Crystal record: SbGaAlN3 (Cc)

This crystal was modelled from InGaAlN3 (Cc; itself made from InGa2N3 by substitution) by replacing In by Sb.

How was it computed?
PBEsol: plane-wave DFT (VASP), gave the structure
HSE06@PBE: hybrid DFT (GPAW), at the PBEsol geometry
SevenNet-0+D3(BJ): machine-learned potential, relaxed for itself

Computing times, on virtual CPUs of a shared server
Method | k-points | One run
PBEsol (VASP) | 6×6×5 | not given
r2SCAN+rVV10 (VASP) | 6×6×5 | not given
HSE06@PBE (GPAW) | 3×3×3 | 4.3 min on 4 CPUs
SevenNet-0+D3(BJ) | n/a | under 1 s on 1 CPU
One run is the wall time to compute the 12-atom cell from scratch, at fixed geometry with those k-points, plus any analysis of its bands, orbitals and charges, which differs between methods.

The HSE06@PBE k-mesh misses a band edge, which was reached by a step of 0.42 eV along the PBEsol bands. In PBEsol, the conduction edge lies off the points of symmetry and was only roughly located, which at times puts the electron mass 10% or more off. In PBEsol, the valence edge lies off the points of symmetry and was only roughly located, which at times puts the hole mass 10% or more off.

What does the calculation predict?
Property | Method and value
Band gap (eV) | PBEsol gives 1.38, HSE06@PBE gives 2.40
Formation energy (eV/atom) | PBEsol gives −0.461, SevenNet-0+D3(BJ) gives −0.478
Volume per atom (Å³) | PBEsol gives 13.16, SevenNet-0+D3(BJ) gives 12.92
Bulk modulus (GPa) | SevenNet-0+D3(BJ) gives 127
Harmonic-mean electron mass (m_e) | PBEsol gives 0.600
Harmonic-mean hole mass (m_e) | PBEsol gives 1.13

In PBEsol the gap is indirect; the valence edge is mainly N p; the conduction edge is mainly Sb p and N p. Local-orbital vdW-DF2 in the program SIESTA disagrees on the volume per atom, giving 14.75 Å³.

What is known of its stability?
At 0 K, SevenNet-0+D3(BJ) finds no imaginary vibration in a supercell of 24 atoms.

Where are the atoms?
The crystal is monoclinic, Cc (No. 9), with a = 9.754 Å, b = 6.344 Å, c = 5.104 Å, β = 90.1°. Its sites are N 4a (0.307, 0.657, 0.124), 4a (0.191, 0.147, 0.133), 4a (0.002, 0.192, 0.637); Al 4a (0.174, 0.138, 0.505); Ga 4a (0.324, 0.358, 0.006); Sb 4a (0.001, 0.302, 0.007).